Relaxed structures: Ti2WRu

The amount of Pd in Ti2WRu was varied, by putting it in place of one Ru atom in cells of 40 and 16 atoms. In each cell the atoms and the lattice relaxed.

Ti2WRu (P4/mmm), relaxed in LDA+SOC (our DFT code):
{"group": "P4/mmm", "cell": {"a": 3.048, "c": 6.216}, "sites": [["Ru", "1d", 0.5, 0.5, 0.5], ["Ti", "2g", 0, 0, 0.258], ["W", "1c", 0.5, 0.5, 0]]}

Ti2WRu (P4/mmm), relaxed in HSE06 (our DFT code):
{"group": "P4/mmm", "cell": {"a": 3.075, "c": 6.355}, "sites": [["Ru", "1d", 0.5, 0.5, 0.5], ["Ti", "2g", 0, 0, 0.2607], ["W", "1c", 0.5, 0.5, 0]]}

Ti2WRu (P4/mmm), relaxed in optB88-vdW (CP2K):
{"group": "P4/mmm", "cell": {"a": 3.107, "c": 6.342}, "sites": [["Ru", "1d", 0.5, 0.5, 0.5], ["Ti", "2g", 0, 0, 0.2575], ["W", "1c", 0.5, 0.5, 0]]}

Pd substituting for Ru in Ti2WRu (P4/mmm), 10% Pd, relaxed in r2SCAN (our DFT code):
{"group": "I4/m", "cell": {"a": 9.786, "c": 12.679}, "sites": [["Pd", "2b", 0, 0, 0.5], ["Ru", "2a", 0, 0, 0], ["Ru", "8h", 0.1, 0.6999, 0], ["Ru", "8h", 0.1002, 0.7008, 0.5], ["Ti", "8g", 0, 0.5, 0.1206], ["Ti", "16i", 0.1002, 0.1998, 0.1207], ["Ti", "16i", 0.1012, 0.2037, 0.3771], ["W", "4e", 0, 0, 0.2498], ["W", "16i", 0.0992, 0.7006, 0.2504]]}

Pd substituting for Ru in Ti2WRu (P4/mmm), 10% Pd, relaxed in PBEsol (Quantum ESPRESSO):
{"group": "I4/m", "cell": {"a": 9.728, "c": 12.547}, "sites": [["Pd", "2b", 0, 0, 0.5], ["Ru", "2a", 0, 0, 0], ["Ru", "8h", 0.1001, 0.6999, 0], ["Ru", "8h", 0.1002, 0.7006, 0.5], ["Ti", "8g", 0, 0.5, 0.121], ["Ti", "16i", 0.1001, 0.1999, 0.1212], ["Ti", "16i", 0.1011, 0.2035, 0.3769], ["W", "4e", 0, 0, 0.2498], ["W", "16i", 0.0992, 0.7006, 0.2504]]}

Pd substituting for Ru in Ti2WRu (P4/mmm), 10% Pd, relaxed in LDA+SOC (our DFT code):
{"group": "I4/m", "cell": {"a": 9.65, "c": 12.433}, "sites": [["Pd", "2b", 0, 0, 0.5], ["Ru", "2a", 0, 0, 0], ["Ru", "8h", 0.1001, 0.7, 0], ["Ru", "8h", 0.1002, 0.7007, 0.5], ["Ti", "8g", 0, 0.5, 0.1212], ["Ti", "16i", 0.1001, 0.1999, 0.1214], ["Ti", "16i", 0.1011, 0.2034, 0.3768], ["W", "4e", 0, 0, 0.2499], ["W", "16i", 0.0992, 0.7007, 0.2504]]}

Pd substituting for Ru in Ti2WRu (P4/mmm), 10% Pd, relaxed in r2SCAN+SOC (our DFT code):
{"group": "I4/m", "cell": {"a": 9.787, "c": 12.674}, "sites": [["Pd", "2b", 0, 0, 0.5], ["Ru", "2a", 0, 0, 0], ["Ru", "8h", 0.1, 0.6999, 0], ["Ru", "8h", 0.1001, 0.7008, 0.5], ["Ti", "8g", 0, 0.5, 0.1206], ["Ti", "16i", 0.1002, 0.1998, 0.1207], ["Ti", "16i", 0.1013, 0.2036, 0.3772], ["W", "4e", 0, 0, 0.2498], ["W", "16i", 0.0992, 0.7006, 0.2504]]}

Pd substituting for Ru in Ti2WRu (P4/mmm), 10% Pd, relaxed in HSE06 (our DFT code):
{"group": "I4/m", "cell": {"a": 9.74, "c": 12.715}, "sites": [["Pd", "2b", 0, 0, 0.5], ["Ru", "2a", 0, 0, 0], ["Ru", "8h", 0.0999, 0.6998, 0], ["Ru", "8h", 0.1, 0.701, 0.5], ["Ti", "8g", 0, 0.5, 0.1198], ["Ti", "16i", 0.1004, 0.1998, 0.1198], ["Ti", "16i", 0.1016, 0.2041, 0.3777], ["W", "4e", 0, 0, 0.2497], ["W", "16i", 0.0989, 0.7007, 0.2504]]}

Pd substituting for Ru in Ti2WRu (P4/mmm), 25% Pd, relaxed in r2SCAN (our DFT code):
{"group": "I4/mmm", "cell": {"a": 6.218, "c": 12.624}, "sites": [["Pd", "2b", 0, 0, 0.5], ["Ru", "2a", 0, 0, 0], ["Ru", "4c", 0, 0.5, 0], ["Ti", "16m", 0.2461, 0.2461, 0.1229], ["W", "4d", 0, 0.5, 0.25], ["W", "4e", 0, 0, 0.2514]]}

Pd substituting for Ru in Ti2WRu (P4/mmm), 25% Pd, relaxed in PBEsol (Quantum ESPRESSO):
{"group": "I4/mmm", "cell": {"a": 6.176, "c": 12.514}, "sites": [["Pd", "2b", 0, 0, 0.5], ["Ru", "2a", 0, 0, 0], ["Ru", "4c", 0, 0.5, 0], ["Ti", "16m", 0.2463, 0.2463, 0.123], ["W", "4d", 0, 0.5, 0.25], ["W", "4e", 0, 0, 0.2516]]}

Pd substituting for Ru in Ti2WRu (P4/mmm), 25% Pd, relaxed in LDA+SOC (our DFT code):
{"group": "I4/mmm", "cell": {"a": 6.121, "c": 12.417}, "sites": [["Pd", "2b", 0, 0, 0.5], ["Ru", "2a", 0, 0, 0], ["Ru", "4c", 0, 0.5, 0], ["Ti", "16m", 0.2464, 0.2464, 0.1231], ["W", "4d", 0, 0.5, 0.25], ["W", "4e", 0, 0, 0.2518]]}

Pd substituting for Ru in Ti2WRu (P4/mmm), 25% Pd, relaxed in r2SCAN+SOC (our DFT code):
{"group": "I4/mmm", "cell": {"a": 6.211, "c": 12.649}, "sites": [["Pd", "2b", 0, 0, 0.5], ["Ru", "2a", 0, 0, 0], ["Ru", "4c", 0, 0.5, 0], ["Ti", "16m", 0.2461, 0.2461, 0.1228], ["W", "4d", 0, 0.5, 0.25], ["W", "4e", 0, 0, 0.2514]]}

Pd substituting for Ru in Ti2WRu (P4/mmm), 25% Pd, relaxed in HSE06 (our DFT code):
{"group": "I4/mmm", "cell": {"a": 6.194, "c": 12.642}, "sites": [["Pd", "2b", 0, 0, 0.5], ["Ru", "2a", 0, 0, 0], ["Ru", "4c", 0, 0.5, 0], ["Ti", "16m", 0.2456, 0.2456, 0.1225], ["W", "4d", 0, 0.5, 0.25], ["W", "4e", 0, 0, 0.2514]]}

Pd substituting for Ru in Ti2WRu (P4/mmm), 25% Pd, relaxed in optB88-vdW (CP2K):
{"group": "I4/mmm", "cell": {"a": 6.245, "c": 12.66}, "sites": [["Pd", "2b", 0, 0, 0.5], ["Ru", "2a", 0, 0, 0], ["Ru", "4c", 0, 0.5, 0], ["Ti", "16m", 0.2462, 0.2462, 0.1235], ["W", "4d", 0, 0.5, 0.25], ["W", "4e", 0, 0, 0.2515]]}
